Lu2FeAlO6 (I4/m)

Lu2FeAlO6 was built from La2ScAlO6 (I4/m; itself made from LaAlO3 by substitution) by replacing La by Lu, then replacing Sc by Fe.

Method
VASP relaxed the cell in PBEsol, with PBE PAW potentials (O, Al, Fe, Lu), a 520 eV cutoff, Gaussian smearing of 0.1 eV. That geometry also served for TPSS (VASP). A copy was also relaxed with the machine-learned potential SevenNet-0.

Computing times, on virtual CPUs of a shared server
Method | k-points | One run
PBEsol (VASP) | 8×8×8 | 2.8 min on 6 CPUs
TPSS (VASP) | 8×8×8 | 39 min on 8 CPUs
SevenNet-0 | n/a | under 1 s on 1 CPU
One run is the wall time to compute the 10-atom cell from scratch, at fixed geometry with those k-points, plus any analysis of its bands, orbitals and charges, which differs between methods.

A machine-learned potential finds that this structure, once disturbed, distorts and gains at least 69 meV per atom. The last PBEsol run on this cell left a force of 0.31 eV/Å and a stress of 1.8 GPa, so it isn't at rest in the electronic state that this run found. The density of states is a broadened average over interpolated bands, and can be 20% or more from the value at the Fermi level itself. PBEsol often misses the gap of magnetic compounds like this one. Bulk Lu2FeAlO6 was computed with parallel spins. At its relaxed geometry under PBEsol, one antiparallel start ends about 135 meV per magnetic atom lower, so the moment, gap and stability given are not the ground state's.

Structure
Tetragonal, I4/m (No. 87), with a = 5.266 Å, c = 7.382 Å
O 8h (0.186, 0.330, 0), 4e (0, 0, 0.251)
Al 2b (0, 0, 1/2)
Fe 2a (0, 0, 0)
Lu 4d (0, 1/2, 1/4)

Stability
At 0 K, SevenNet-0 finds it unstable, with imaginary vibration at the zone centre (down to 238i cm⁻¹).

Properties
Property | Method and value
Formation energy (eV/atom) | PBEsol gives −2.757
Spin moment per atom (μB) | PBEsol gives 0.31, TPSS gives 0.10
Volume per atom (Å³) | PBEsol gives 10.24, SevenNet-0 gives 10.57
Density of states at E_F (states/eV per atom) | PBEsol gives 0.55, TPSS gives 0.41

It has no band gap in PBEsol, and the states at the Fermi level are mainly Fe d. Local-orbital PBE in the program SIESTA disagrees on the spin moment per atom, giving 0.50 μB.